Relaxed structures: W10GeSi5

A uniaxial stress strained W10GeSi5 along [010]. Positive strain is tensile. Indices refer to the conventional cell of the ordered crystal (Fmm2). On the tetragonal axes of the simpler crystal in which Si and Ge aren't told apart, [010] is of the type <110>. The atoms and the rest of the lattice relaxed, so that the only stress is the imposed one.

W10GeSi5 (Fmm2), +1.2% uniaxial strain along [010], relaxed in PBEsol (VASP):
{"group": "Fmm2", "cell": {"a": 4.922, "b": 13.761, "c": 13.607}, "sites": [["Ge", "4a", 0, 0, 0.8308], ["Si", "4a", 0, 0, 0.1689], ["Si", "8b", 0.25, 0.25, 0.2502], ["Si", "8c", 0, 0.1676, 0.4995], ["W", "8c", 0, 0.1011, 0.3242], ["W", "8c", 0, 0.1017, 0.6735], ["W", "8c", 0, 0.1761, 0.0998], ["W", "8c", 0, 0.1774, 0.9012], ["W", "8d", 0.25, 0, 0.5017]]}

W10GeSi5 (Fmm2), +2.4% uniaxial strain along [010], relaxed in PBEsol (VASP):
{"group": "Fmm2", "cell": {"a": 4.907, "b": 13.924, "c": 13.56}, "sites": [["Ge", "4a", 0, 0, 0.8308], ["Si", "4a", 0, 0, 0.1691], ["Si", "8b", 0.25, 0.25, 0.2501], ["Si", "8c", 0, 0.1675, 0.4995], ["W", "8c", 0, 0.101, 0.324], ["W", "8c", 0, 0.1016, 0.6738], ["W", "8c", 0, 0.1758, 0.0995], ["W", "8c", 0, 0.1773, 0.9013], ["W", "8d", 0.2499, 0, 0.5018]]}

W10GeSi5 (Fmm2), +3.6% uniaxial strain along [010], relaxed in PBEsol (VASP):
{"group": "Fmm2", "cell": {"a": 4.893, "b": 14.087, "c": 13.513}, "sites": [["Ge", "4a", 0, 0, 0.1693], ["Si", "4a", 0, 0, 0.8306], ["Si", "8b", 0.25, 0.25, 0.25], ["Si", "8c", 0, 0.1675, 0.5005], ["W", "8c", 0, 0.101, 0.6762], ["W", "8c", 0, 0.1016, 0.3259], ["W", "8c", 0, 0.1756, 0.9007], ["W", "8c", 0, 0.1772, 0.0987], ["W", "8d", 0.2499, 0, 0.498]]}

W10GeSi5 (Fmm2), +3.6% uniaxial strain along [010], other dimensions held, relaxed in PBEsol (VASP):
{"group": "Fmm2", "cell": {"a": 4.939, "b": 14.087, "c": 13.653}, "sites": [["Ge", "4a", 0, 0, 0.8308], ["Si", "4a", 0, 0, 0.1692], ["Si", "8b", 0.25, 0.25, 0.25], ["Si", "8c", 0, 0.1674, 0.4995], ["W", "8c", 0, 0.1009, 0.3241], ["W", "8c", 0, 0.1016, 0.6736], ["W", "8c", 0, 0.1756, 0.0992], ["W", "8c", 0, 0.1773, 0.9016], ["W", "8d", 0.25, 0, 0.5019]]}
